Relaxed structures from a DFT study of interstitial Au in C (Fd-3m)

They can include metastable forms and reference structures, such as a clean host or a free molecule. Learned potentials proposed many of the starting structures, and made any amorphous part.

A periodic cell (AuC128, net moment 1 μB), relaxed in r2SCAN with forces of up to 0.12 eV/Å left:
129
Lattice="7.1195 -7.1195 0 7.1195 0 7.1195 0 -7.1195 7.1195" pbc="T T T"
C 3.118 -2.23 1.323
C 6.69 -5.776 1.369
C 4.898 -3.991 1.351
C 1.35 -0.446 1.354
C 7.56 -8.452 2.228
C 5.785 -6.67 2.237
C 4.002 -4.895 2.231
C 2.224 -3.119 2.223
C 6.671 -7.561 3.119
C 4.893 -5.783 3.121
C 8.446 -5.789 3.12
C 3.108 -4.017 3.117
C 6.67 -4.004 3.121
C 4.879 -2.28 3.076
C 1.317 -2.24 3.115
C 3.017 -0.504 3.056
C 7.572 -10.218 4
C 9.281 -8.503 3.996
C 5.778 -8.443 4.003
C 4.003 -6.671 4.01
C 7.552 -6.676 4.01
C 2.226 -4.893 4.016
C 5.779 -4.894 4.01
C 3.982 -3.143 4.003
C 10.768 -6.972 4.126
C 4.593 -0.792 4.782
C 6.67 -9.336 4.891
C 4.893 -7.559 4.897
C 8.421 -7.58 4.905
C 3.12 -5.784 4.903
C 6.669 -5.783 4.897
C 10.122 -5.849 4.937
C 1.346 -3.99 4.906
C 4.887 -4.01 4.896
C 8.449 -4.008 4.896
C 3.061 -2.281 4.913
C 6.654 -2.236 4.898
C 5.779 -10.217 5.769
C 9.322 -10.247 5.792
C 7.545 -8.456 5.79
C 4.003 -8.45 5.786
C 2.251 -6.678 5.807
C 5.779 -6.67 5.785
C 9.283 -6.685 5.83
C 4.001 -4.892 5.787
C 7.558 -4.894 5.785
C 5.773 -3.118 5.787
C 7.655 -11.949 5.851
C 11.058 -8.546 5.851
C 6.679 -11.1 6.688
C 4.894 -9.338 6.672
C 8.444 -9.338 6.684
C 3.127 -7.563 6.683
C 6.669 -7.559 6.676
C 10.222 -7.569 6.699
C 1.391 -5.77 6.73
C 4.894 -5.776 6.67
C 8.44 -5.788 6.689
C 3.111 -4.001 6.679
C 6.673 -3.997 6.663
C 10.234 -4.004 6.676
C 4.885 -2.234 6.69
C 8.46 -2.237 6.673
C 12.078 -5.743 6.789
C 6.734 -0.505 6.773
C 5.786 -4.873 7.537
C 7.611 -13.806 7.628
C 5.793 -11.969 7.626
C 9.355 -12.008 7.586
C 4.005 -10.235 7.561
C 7.554 -10.216 7.576
C 11.116 -10.214 7.552
C 2.228 -8.457 7.565
C 12.907 -8.464 7.58
C 5.777 -8.445 7.565
C 9.331 -8.446 7.583
C 4.001 -6.664 7.562
C 7.571 -6.665 7.555
C 11.138 -6.671 7.582
C 9.346 -4.897 7.565
C 7.566 -3.115 7.561
C 4.892 -7.542 8.444
C 3.1 -5.774 8.445
C 6.714 -5.768 8.401
C 8.468 -4.007 8.45
C 4.877 -3.949 8.398
C 6.675 -2.206 8.441
C 8.448 -11.116 8.465
C 6.667 -9.335 8.461
C 10.226 -9.334 8.461
C 8.448 -7.556 8.464
C 12.019 -7.56 8.464
C 10.237 -5.785 8.461
C 5.819 -6.603 9.237
C 9.326 -13.799 9.337
C 11.056 -11.949 9.253
C 5.774 -10.244 9.337
C 12.914 -10.171 9.295
C 3.993 -8.462 9.327
C 11.118 -8.437 9.343
C 7.581 -4.883 9.337
C 7.564 -12.01 9.363
C 9.323 -10.223 9.352
C 7.557 -8.449 9.35
C 9.342 -6.669 9.354
C 5.009 -5.479 9.886
C 10.21 -11.11 10.229
C 8.445 -9.338 10.243
C 12.005 -9.31 10.219
C 6.675 -7.567 10.234
C 10.233 -7.559 10.24
C 6.735 -3.907 10.175
C 8.465 -5.782 10.257
C 12.783 -11.659 10.824
C 9.326 -12.029 11.128
C 7.554 -10.235 11.13
C 11.077 -10.174 11.114
C 5.714 -8.562 11.089
C 9.352 -8.463 11.135
C 7.67 -6.711 11.196
Au 12.456 -13.343 11.57
C 11.971 -11.011 11.949
C 10.22 -9.328 12.01
C 8.509 -7.604 12.032
C 7.024 -5.899 12.319
C 11.116 -12.008 12.912
C 9.344 -10.238 12.902
C 7.57 -8.473 12.916
C 13.199 -13.675 13.258

A periodic cell (AuC128, charge +1), relaxed in r2SCAN with forces of up to 0.29 eV/Å left:
129
Lattice="7.1195 -7.1195 0 7.1195 0 7.1195 0 -7.1195 7.1195" pbc="T T T"
C 1.334 -0.446 1.339
C 6.679 -5.78 1.356
C 4.906 -3.998 1.36
C 3.125 -2.217 1.352
C 7.553 -8.432 2.241
C 5.754 -6.659 2.228
C 3.984 -4.881 2.245
C 2.212 -3.066 2.277
C 6.651 -7.558 3.104
C 4.827 -5.786 3.101
C 8.487 -5.778 3.11
C 3.095 -3.987 3.139
C 6.613 -3.999 3.097
C 1.331 -2.205 3.129
C 4.887 -2.223 3.119
C 3.149 -0.464 3.081
C 7.563 -10.215 4.028
C 9.344 -8.47 3.97
C 5.778 -8.443 4.022
C 3.969 -6.68 4.024
C 7.56 -6.676 3.982
C 2.21 -4.885 4.03
C 5.682 -4.909 3.961
C 3.976 -3.101 4.016
C 6.478 -5.915 4.745
C 10.498 -5.922 4.723
C 8.474 -7.599 4.822
C 6.683 -9.321 4.913
C 4.866 -7.576 4.911
C 3.091 -5.783 4.917
C 1.328 -3.992 4.916
C 4.825 -3.985 4.914
C 3.097 -2.213 4.9
C 6.605 -2.192 4.906
C 4.934 -0.463 4.887
C 9.23 -4.429 5.148
C 9.527 -6.795 5.513
Au 7.464 -4.47 5.564
C 7.566 -12.009 5.804
C 5.807 -10.219 5.804
C 9.33 -10.219 5.8
C 4.01 -8.455 5.805
C 7.585 -8.426 5.788
C 11.1 -8.429 5.789
C 2.212 -6.68 5.804
C 5.753 -6.673 5.789
C 3.968 -4.884 5.803
C 5.635 -3.021 5.849
C 8.994 -5.624 5.923
C 10.229 -7.542 6.646
C 6.687 -11.115 6.695
C 4.924 -9.327 6.696
C 8.451 -9.323 6.688
C 3.111 -7.568 6.685
C 6.705 -7.521 6.677
C 1.33 -5.783 6.693
C 4.867 -5.766 6.69
C 12.061 -5.793 6.696
C 3.088 -3.99 6.696
C 4.801 -2.152 6.703
C 8.449 -2.247 6.684
C 6.675 -0.45 6.694
C 10.347 -3.981 6.796
C 6.365 -3.794 6.908
C 8.391 -5.607 7.084
C 7.561 -13.794 7.58
C 5.803 -12.008 7.589
C 9.332 -12.008 7.581
C 4.059 -10.213 7.621
C 7.568 -10.221 7.581
C 11.074 -10.207 7.596
C 2.224 -8.463 7.572
C 5.811 -8.43 7.569
C 9.323 -8.423 7.57
C 12.864 -8.419 7.586
C 3.998 -6.673 7.57
C 11.098 -6.64 7.561
C 5.702 -4.863 7.636
C 7.513 -3.063 7.64
C 7.559 -6.654 7.654
C 9.35 -4.759 7.766
C 8.451 -11.117 8.475
C 6.68 -9.337 8.469
C 10.202 -9.323 8.481
C 4.911 -7.554 8.452
C 8.445 -7.565 8.502
C 11.98 -7.539 8.466
C 3.117 -5.779 8.456
C 6.654 -5.758 8.499
C 10.223 -5.759 8.509
C 4.845 -3.987 8.502
C 6.639 -2.173 8.5
C 8.438 -3.916 8.566
C 9.354 -13.801 9.334
C 11.14 -12.01 9.34
C 5.767 -10.232 9.341
C 4.014 -8.457 9.33
C 5.808 -6.665 9.342
C 7.564 -12.002 9.364
C 9.332 -10.24 9.376
C 12.886 -10.216 9.378
C 7.568 -8.47 9.382
C 11.103 -8.443 9.367
C 9.333 -6.673 9.385
C 7.552 -4.866 9.396
C 10.297 -11.124 10.206
C 6.683 -7.566 10.249
C 4.956 -5.792 10.204
C 8.431 -9.389 10.296
C 12.012 -9.329 10.256
C 10.209 -7.577 10.267
C 8.446 -5.777 10.267
C 6.672 -3.984 10.267
C 11.27 -13.869 11.03
C 9.587 -12.11 11.028
C 12.928 -12.013 11.136
C 7.396 -10.222 11.117
C 11.153 -10.234 11.136
C 5.777 -8.448 11.132
C 7.567 -6.679 11.146
C 9.329 -8.485 11.165
C 12.058 -11.119 12.031
C 10.268 -9.354 12.039
C 8.448 -7.578 12.038
C 6.689 -5.786 12.032
C 12.928 -13.806 12.916
C 11.242 -12.05 12.916
C 7.553 -8.469 12.914
C 9.502 -10.261 12.975

A periodic cell (AuC128, charge +1), relaxed in r2SCAN with forces of up to 0.14 eV/Å left:
129
Lattice="7.1195 -7.1195 0 7.1195 0 7.1195 0 -7.1195 7.1195" pbc="T T T"
C 6.665 -5.77 1.309
C 4.893 -4.005 1.309
C 3.165 -2.284 1.4
C 1.387 -0.386 1.429
C 7.568 -8.437 2.22
C 5.779 -6.663 2.2
C 3.997 -4.882 2.197
C 2.216 -3.112 2.218
C 6.668 -7.548 3.098
C 4.901 -5.771 3.083
C 8.448 -5.756 3.106
C 3.11 -3.974 3.079
C 6.668 -3.997 3.075
C 1.33 -2.207 3.1
C 4.897 -2.213 3.105
C 3.119 -0.421 3.124
C 2.221 -4.819 3.932
C 7.548 -10.202 3.979
C 5.774 -8.435 3.989
C 9.335 -8.435 3.992
C 7.552 -6.659 3.986
C 4.017 -6.649 3.969
C 5.776 -4.883 3.977
C 3.99 -3.097 3.983
C 3.179 -5.68 4.811
C 8.429 -4.047 4.83
C 6.574 -2.269 4.795
C 6.664 -9.323 4.875
C 4.899 -7.546 4.891
C 8.443 -7.548 4.876
C 6.658 -5.781 4.872
C 10.22 -5.77 4.876
C 1.316 -3.956 4.855
C 4.869 -4.002 4.867
C 3.102 -2.206 4.874
C 4.875 -0.435 4.873
C 2.098 -6.307 5.452
C 7.507 -11.938 5.748
C 5.784 -10.227 5.77
C 9.328 -10.208 5.758
C 4.104 -8.476 5.829
C 7.553 -8.436 5.764
C 11.102 -8.441 5.765
C 5.777 -6.657 5.771
C 9.329 -6.66 5.764
C 4.007 -4.861 5.757
C 7.534 -4.908 5.757
C 5.713 -3.147 5.754
C 7.197 -1.628 5.875
C 8.13 -2.557 6.539
C 6.652 -11.093 6.647
C 1.28 -5.654 6.588
C 3.102 -3.98 6.645
C 4.942 -9.369 6.668
C 8.443 -9.324 6.651
C 6.671 -7.548 6.657
C 10.219 -7.548 6.652
C 8.437 -5.776 6.652
C 11.998 -5.773 6.651
C 4.898 -5.75 6.659
C 6.611 -4.045 6.663
C 10.204 -4.004 6.653
C 4.851 -2.224 6.66
C 6.549 -0.493 6.692
C 3.455 -7.658 6.965
C 7.547 -13.774 7.546
C 5.775 -12.004 7.536
C 9.329 -11.979 7.524
C 4.005 -10.243 7.549
C 7.553 -10.213 7.54
C 11.095 -10.22 7.545
C 9.329 -8.435 7.54
C 7.55 -6.657 7.542
C 11.107 -6.659 7.54
C 5.755 -4.889 7.549
C 9.323 -4.884 7.542
C 12.83 -8.451 7.586
C 5.802 -8.443 7.561
C 4.08 -6.579 7.605
C 7.488 -3.184 7.62
C 2.522 -8.322 7.893
C 8.443 -11.103 8.426
C 6.677 -9.327 8.437
C 10.219 -9.324 8.431
C 11.989 -7.552 8.444
C 8.445 -7.541 8.424
C 6.662 -5.766 8.433
C 10.224 -5.763 8.419
C 3.108 -5.74 8.446
C 4.875 -3.981 8.439
C 8.438 -4.001 8.449
C 4.939 -7.538 8.483
C 6.649 -2.213 8.459
C 7.556 -12.001 9.314
C 11.105 -11.977 9.333
C 5.778 -10.223 9.317
C 9.328 -10.21 9.318
C 12.88 -10.211 9.341
C 7.552 -8.427 9.316
C 11.121 -8.43 9.309
C 5.784 -6.651 9.337
C 9.337 -6.639 9.292
C 7.544 -4.862 9.31
C 9.344 -13.732 9.381
C 4.041 -8.447 9.38
C 10.215 -11.098 10.217
C 8.442 -9.307 10.196
C 11.997 -9.32 10.22
C 6.646 -7.541 10.197
C 10.265 -7.532 10.155
C 4.877 -5.76 10.219
C 8.432 -5.716 10.155
C 6.655 -3.98 10.217
C 9.372 -8.37 10.99
C 7.474 -6.595 11.016
C 11.114 -13.774 11.117
C 9.325 -12.01 11.092
C 12.871 -11.986 11.107
C 7.546 -10.23 11.077
C 11.106 -10.213 11.106
C 5.754 -8.442 11.086
C 8.557 -7.235 11.642
C 11.994 -11.101 11.999
C 10.225 -9.33 11.99
C 6.637 -5.752 11.985
C 9.266 -10.331 12.841
C 12.873 -13.793 12.881
C 11.105 -12.001 12.884
Au 8.885 -7.996 13.331

A periodic cell (AuC280, charge +1, net moment 2 μB), relaxed in r2SCAN with forces of up to 0.15 eV/Å left:
281
Lattice="0 -7.1195 10.6792 -7.1195 -10.6792 0 10.6792 0 -7.1195" pbc="T T T"
C 4.06 -10.219 -6.659
C 9.519 -1.388 -6.581
C 3.149 -9.339 -5.782
C 4.906 -7.555 -5.781
C 6.676 -5.776 -5.785
C 8.461 -3.996 -5.787
C 8.671 -0.596 -5.618
C 2.27 -10.235 -4.86
C 4.017 -8.448 -4.89
C 5.789 -6.668 -4.892
C 7.567 -4.889 -4.896
C 5.779 -3.118 -4.898
C 9.367 -3.126 -4.881
C 7.578 -1.353 -4.869
C 3.157 -11.131 -3.97
C 1.323 -9.343 -4.005
C 4.904 -9.342 -4
C 3.11 -7.564 -4.008
C 6.677 -7.561 -4.002
C 4.892 -5.785 -4.004
C 6.673 -4.008 -4.005
C 8.467 -2.252 -3.979
C 4.888 -2.224 -4.006
C 6.669 -0.438 -4
C 2.231 -12.018 -3.104
C 0.437 -10.232 -3.116
C 4.015 -10.233 -3.104
C 2.209 -8.454 -3.126
C 5.786 -8.452 -3.113
C 0.433 -6.657 -3.106
C 4.001 -6.675 -3.118
C 7.565 -6.674 -3.111
C 2.226 -4.895 -3.115
C 5.783 -4.898 -3.114
C 4.006 -3.117 -3.115
C 7.563 -3.128 -3.105
C 5.781 -1.337 -3.116
C 3.115 -12.909 -2.223
C -2.228 -11.123 -2.223
C 1.324 -11.126 -2.229
C 4.896 -11.129 -2.224
C -0.456 -9.34 -2.225
C 3.091 -9.346 -2.243
C 1.317 -7.56 -2.233
C 4.885 -7.568 -2.23
C -0.449 -5.771 -2.216
C 3.11 -5.787 -2.23
C 6.673 -5.789 -2.222
C 1.345 -4.007 -2.223
C 4.893 -4.008 -2.227
C 8.454 -4.015 -2.219
C 3.122 -2.226 -2.224
C 6.67 -2.229 -2.226
C 3.961 -8.46 -1.37
C 2.205 -6.677 -1.35
C 2.223 -13.795 -1.339
C 0.436 -12.015 -1.341
C 3.997 -12.018 -1.338
C -1.34 -10.233 -1.335
C 2.205 -10.238 -1.346
C 5.769 -10.241 -1.348
C 0.43 -8.453 -1.34
C 7.561 -8.456 -1.329
C -3.112 -8.446 -1.33
C -1.339 -6.665 -1.331
C 5.78 -6.68 -1.332
C 0.456 -4.898 -1.331
C 4.003 -4.898 -1.34
C 7.564 -4.904 -1.329
C 2.239 -3.119 -1.334
C 5.781 -3.12 -1.336
C 4.009 -1.336 -1.333
C 3.119 -14.68 -0.457
C 1.325 -12.905 -0.455
C 4.887 -12.91 -0.452
C 3.087 -11.134 -0.458
C 4.821 -9.36 -0.506
C 1.312 -9.348 -0.455
C 3.072 -7.569 -0.476
C 4.882 -5.792 -0.453
C -3.992 -11.121 -0.441
C -0.454 -11.126 -0.448
C -2.225 -9.34 -0.443
C -3.995 -7.551 -0.442
C -0.453 -7.56 -0.446
C 6.663 -7.588 -0.44
C -2.224 -5.773 -0.443
C 1.331 -5.789 -0.45
C 8.46 -5.792 -0.438
C -0.41 -4.018 -0.439
C 3.12 -4.01 -0.446
C 6.67 -4.012 -0.446
C 1.366 -2.23 -0.438
C 4.895 -2.228 -0.445
C 0.438 -13.79 0.433
C 4.003 -13.794 0.44
C -1.339 -12.017 0.444
C 2.205 -12.021 0.437
C 5.767 -12.028 0.436
C 3.957 -10.254 0.424
C -3.109 -10.231 0.448
C 0.429 -10.238 0.44
C -1.339 -8.451 0.445
C 2.192 -8.461 0.429
C 5.669 -8.486 0.353
C -3.111 -6.664 0.447
C 0.436 -6.675 0.442
C 3.942 -6.675 0.401
C -1.328 -4.89 0.445
C 2.223 -4.9 0.441
C 5.779 -4.905 0.444
C 9.367 -4.885 0.432
C 4.008 -3.119 0.445
C -4.875 -8.441 0.451
C 7.584 -6.698 0.474
C 0.491 -3.135 0.458
C 2.247 -1.335 0.452
C 6.45 -9.492 1.187
C 1.343 -14.664 1.307
C -3.994 -12.906 1.34
C -0.453 -12.908 1.333
C 3.095 -12.916 1.326
C 4.821 -11.182 1.319
C -2.224 -11.123 1.337
C 1.312 -11.134 1.329
C 3.063 -9.364 1.316
C -3.992 -9.337 1.341
C -0.455 -9.345 1.334
C -2.225 -7.559 1.337
C 1.316 -7.568 1.329
C 4.773 -7.574 1.254
C 8.658 -7.483 1.325
C -0.447 -5.784 1.336
C 3.089 -5.785 1.324
C 6.666 -5.806 1.339
C 10.346 -5.729 1.295
C 1.353 -4.017 1.339
C 4.889 -4.009 1.338
C -5.747 -11.12 1.352
C -0.337 -2.261 1.391
C 6.865 -8.588 2.097
C 4.062 -15.536 2.218
C -1.339 -13.797 2.225
C 2.221 -13.79 2.22
C -3.11 -12.013 2.228
C 0.431 -12.02 2.224
C 3.963 -12.044 2.218
C 2.19 -10.251 2.219
C 5.668 -10.326 2.194
C -4.875 -10.229 2.235
C -1.339 -10.235 2.227
C 0.432 -8.457 2.223
C 3.926 -8.48 2.201
C -3.11 -8.449 2.229
C -1.336 -6.673 2.226
C 2.203 -6.677 2.218
C 5.609 -6.64 2.167
C 9.524 -6.579 2.168
C 0.447 -4.9 2.226
C 3.97 -4.879 2.222
C 7.58 -4.871 2.206
C 2.231 -3.114 2.23
C -6.62 -12.02 2.26
C 8.104 -8.237 2.434
C 6.107 -7.793 2.905
C 1.567 -16.292 2.961
C -0.449 -14.68 3.122
C 3.16 -14.643 3.109
C -5.759 -12.906 3.134
C -2.228 -12.902 3.118
C 1.32 -12.911 3.115
C 4.898 -12.894 3.112
C 3.069 -11.155 3.113
C -3.995 -11.122 3.123
C -0.454 -11.126 3.116
C 6.666 -11.113 3.093
C 1.314 -9.351 3.113
C 4.767 -9.429 3.11
C -2.225 -9.342 3.119
C -0.451 -7.565 3.116
C 3.079 -7.571 3.108
C -2.225 -5.783 3.116
C 1.326 -5.787 3.114
C 4.825 -5.756 3.114
C -0.439 -4.015 3.123
C 3.1 -3.995 3.116
C 8.655 -9.348 3.196
Au 7.502 -6.847 3.817
C -1.384 -15.538 4.02
C 2.278 -15.532 4.002
C -3.132 -13.781 4.006
C 0.436 -13.794 4.007
C 4.023 -13.774 4.009
C -4.886 -12.014 4.014
C -1.34 -12.012 4.009
C 2.2 -12.028 4.006
C 5.786 -12.003 4.002
C 3.937 -10.28 4.009
C -3.112 -10.232 4.01
C 0.432 -10.239 4.008
C 7.582 -10.201 3.984
C -1.338 -8.455 4.009
C 2.204 -8.462 4.002
C 5.601 -8.52 4.046
C 0.44 -6.678 4.004
C 3.961 -6.671 4.007
C -1.333 -4.901 4.009
C 2.213 -4.892 4.003
C 0.449 -3.117 4.009
C -2.258 -14.654 4.899
C 1.33 -14.676 4.894
C -4.009 -12.899 4.897
C -0.453 -12.9 4.9
C 3.11 -12.902 4.896
C -2.228 -11.121 4.901
C 1.32 -11.129 4.899
C 4.881 -11.131 4.892
C 3.083 -9.357 4.901
C -4.007 -9.345 4.896
C -0.45 -9.343 4.899
C 6.663 -9.343 4.88
C -2.226 -7.565 4.899
C 1.332 -7.566 4.89
C 4.822 -7.566 4.925
C -0.445 -5.788 4.895
C 3.097 -5.779 4.895
C 1.332 -4.005 4.894
C -0.571 -16.341 5.017
C -3.131 -15.565 5.788
C 0.418 -15.543 5.811
C -4.9 -13.794 5.782
C -1.346 -13.779 5.793
C 2.221 -13.791 5.786
C -3.121 -12.016 5.782
C 0.436 -12.012 5.79
C 4.001 -12.016 5.787
C -1.34 -10.229 5.796
C 2.212 -10.241 5.789
C 0.456 -8.455 5.777
C 3.968 -8.458 5.804
C -1.329 -6.679 5.786
C 2.224 -6.673 5.78
C 5.735 -6.658 5.82
C 0.448 -4.895 5.779
C -2.259 -16.458 6.702
C -4.007 -14.675 6.676
C -0.453 -14.654 6.699
C -2.231 -12.891 6.682
C 1.329 -12.898 6.678
C -4.016 -11.139 6.659
C -0.448 -11.117 6.683
C 3.113 -11.125 6.675
C -2.232 -9.331 6.691
C 1.338 -9.346 6.677
C -0.411 -7.562 6.657
C 3.1 -7.565 6.686
C 1.355 -5.778 6.661
C 0.494 -6.662 7.542
C -3.13 -17.35 7.58
C -4.883 -15.564 7.562
C -1.346 -15.564 7.574
C -3.116 -13.785 7.567
C -1.34 -11.998 7.574
C -3.146 -10.247 7.552
C 0.459 -10.235 7.568
C 2.229 -8.455 7.569
C -1.274 -8.443 7.552
C -4.002 -16.456 8.463
C -5.757 -14.66 8.451
C -2.229 -14.674 8.461
C -4.004 -12.894 8.453
C -2.231 -11.103 8.47
C -0.405 -9.344 8.456
C 1.361 -7.558 8.455
C -4.881 -13.777 9.344
C -3.115 -12.002 9.343
C -4.877 -17.345 9.35
C -1.276 -10.243 9.357
C 0.49 -8.451 9.35
C -5.749 -16.445 10.241
C -0.344 -7.544 10.255
